Crystal record: WV4Al (F-43m)

This crystal was modelled from WMn4Al (F-43m) by replacing Mn by Re, then replacing Re by V.

We optimised the atoms and lattice with plane-wave r2SCAN in our DFT code, keeping the symmetry. For comparison we relaxed it with the hybrid HSE06 (our DFT code), the hybrid HISS+SOC (our DFT code) and the machine-learned potential MACE-MPA-0.

Computing times, on virtual CPUs of a shared AMD EPYC server
Method | k-points | One run
r2SCAN (our DFT code) | 8×8×8 | 26 s on 1 CPU
r2SCAN (VASP) | 8×8×8 | not given
rMS-RPBEl (VASP) | 8×8×8 | not given
r2SCAN+SOC (our DFT code) | 8×8×8 | 44 s on 1 CPU
HSE06 (our DFT code) | 8×8×8 | 56 s on 4 CPUs
HISS+SOC (our DFT code) | 8×8×8 | 3.4 min on 16 CPUs
MACE-MPA-0 | n/a | under 1 s on 1 CPU
PBEsol+DMFT (w2dynamics) | 10×10×10 | not given
One run is the wall time to compute the 6-atom cell from scratch, at fixed geometry with those k-points, plus any analysis of its bands, orbitals and charges, which differs between methods. DMFT's k-points and times are for primitive cells, which can have fewer atoms, and one run covers its bands and all the iterations of its loop.

HSE06 tends to make a metal's bands too wide and its moments too large, so a GGA is often nearer to measurement. HISS+SOC tends to make a metal's bands too wide and its moments too large, so a GGA is often nearer to measurement. HISS is a doubly range-separated hybrid on PBE, with exact exchange only at middle range. The density of states is a broadened average over interpolated bands, and can be 20% or more from the value at the Fermi level itself.

The crystal is cubic (F-43m). Its primitive cell in POSCAR format:
WV4Al
1.0
0 3.4753 3.4753
3.4753 0 3.4753
3.4753 3.4753 0
Al V W
1 4 1
Direct
0.75 0.75 0.75
0.3738 0.8787 0.3738
0.3738 0.3738 0.8787
0.3738 0.3738 0.3738
0.8787 0.3738 0.3738
0 0 0

Formation energy (eV/atom): r2SCAN gives 0.014, HSE06 gives −0.001, MACE-MPA-0 gives 0.012
Volume per atom (Å³): r2SCAN gives 13.99, HSE06 gives 13.88, HISS+SOC gives 13.81, MACE-MPA-0 gives 14.34
Bulk modulus (GPa): MACE-MPA-0 gives 190
Density of states within 0.4 eV of E_F (states/eV per atom): r2SCAN gives 1.18, HSE06 gives 0.96, HISS+SOC gives 0.79

It has no band gap in r2SCAN, and the states at the Fermi level are mainly V d. It has none in HSE06 or HISS+SOC either. Dynamical mean-field theory (PBEsol+DMFT in w2dynamics; U = 4.9 eV and J = 0.64 eV on V d) describes the paramagnet at 600 K. Such results depend on U and J. The paramagnet is a Fermi liquid. It has a mass enhancement of 1.2 and no large unscreened d moment.

At 0 K, MACE-MPA-0 finds no imaginary vibration in a supercell of 48 atoms.